Relaxed structures: ScAl2Si2

Films of ScAl2Si2 with (0001) faces were cut to different thicknesses. Each has the bulk's composition, and bare surfaces. Indices refer to the conventional cell of the ordered crystal (P-3m1). The in-plane lattice was held at the bulk's, and all atoms relaxed.

ScAl2Si2 (P-3m1), relaxed in LDA (VASP):
{"group": "P-3m1", "cell": {"a": 4.091, "c": 6.125}, "sites": [["Al", "2d", "1/3", "2/3", 0.3486], ["Sc", "1a", 0, 0, 0], ["Si", "2d", "1/3", "2/3", 0.7595]]}

The (0001) surface of ScAl2Si2 (P-3m1), 6.2 Å film, relaxed in r2SCAN (our DFT code):
5
Lattice="4.1189 0 0 -2.0595 3.5671 0 0 0 17.3039" pbc="T T F"
Al 2.059 1.189 6.53
Si 0 2.378 6.915
Sc 0 0 8.652
Si 2.059 1.189 10.389
Al 0 2.378 10.774

The (0001) surface of ScAl2Si2 (P-3m1), 6.2 Å film, relaxed in PBEsol (our DFT code):
5
Lattice="4.1177 0 0 -2.0588 3.566 0 0 0 17.3039" pbc="T T F"
Al 2.059 1.189 6.577
Si 0 2.377 6.993
Sc 0 0 8.652
Si 2.059 1.189 10.311
Al 0 2.377 10.727

The (0001) surface of ScAl2Si2 (P-3m1), 6.2 Å film, relaxed in LDA (VASP):
5
Lattice="4.0904 0 0 -2.0452 3.5424 0 0 0 17.3039" pbc="T T F"
Al 2.045 1.181 6.593
Si 0 2.362 7.023
Sc 0 0 8.652
Si 2.045 1.181 10.281
Al 0 2.362 10.711

The (0001) surface of ScAl2Si2 (P-3m1), 12.3 Å film, relaxed in LDA (VASP):
10
Lattice="4.0904 0 0 -2.0452 3.5424 0 0 0 23.4704" pbc="T T F"
Al 2.045 1.181 6.606
Si 0 2.362 7.018
Sc 0 0 8.671
Si 2.045 1.181 10.128
Al 0 2.362 10.804
Al 2.045 1.181 12.667
Si 0 2.362 13.343
Sc 0 0 14.799
Si 2.045 1.181 16.453
Al 0 2.362 16.864

The (0001) surface of ScAl2Si2 (P-3m1), 18.5 Å film, relaxed in r2SCAN (our DFT code):
15
Lattice="4.1189 0 0 -2.0595 3.5671 0 0 0 29.6369" pbc="T T F"
Al 2.059 1.189 6.425
Si 0 2.378 6.781
Sc 0 0 8.546
Si 2.059 1.189 10.058
Al 0 2.378 10.728
Al 2.059 1.189 12.594
Si 0 2.378 13.266
Sc 0 0 14.818
Si 2.059 1.189 16.371
Al 0 2.378 17.042
Al 2.059 1.189 18.909
Si 0 2.378 19.579
Sc 0 0 21.091
Si 2.059 1.189 22.856
Al 0 2.378 23.212

The (0001) surface of ScAl2Si2 (P-3m1), 18.5 Å film, relaxed in PBEsol (our DFT code):
15
Lattice="4.1177 0 0 -2.0588 3.566 0 0 0 29.6369" pbc="T T F"
Al 2.059 1.189 6.577
Si 0 2.377 6.968
Sc 0 0 8.654
Si 2.059 1.189 10.112
Al 0 2.377 10.784
Al 2.059 1.189 12.65
Si 0 2.377 13.324
Sc 0 0 14.818
Si 2.059 1.189 16.313
Al 0 2.377 16.987
Al 2.059 1.189 18.853
Si 0 2.377 19.525
Sc 0 0 20.983
Si 2.059 1.189 22.669
Al 0 2.377 23.06

The (0001) surface of ScAl2Si2 (P-3m1), 18.5 Å film, relaxed in LDA (VASP):
15
Lattice="4.0904 0 0 -2.0452 3.5424 0 0 0 29.6369" pbc="T T F"
Al 2.045 1.181 6.623
Si 0 2.362 7.034
Sc 0 0 8.689
Si 2.045 1.181 10.136
Al 0 2.362 10.804
Al 2.045 1.181 12.663
Si 0 2.362 13.336
Sc 0 0 14.818
Si 2.045 1.181 16.301
Al 0 2.362 16.974
Al 2.045 1.181 18.833
Si 0 2.362 19.501
Sc 0 0 20.948
Si 2.045 1.181 22.603
Al 0 2.362 23.014
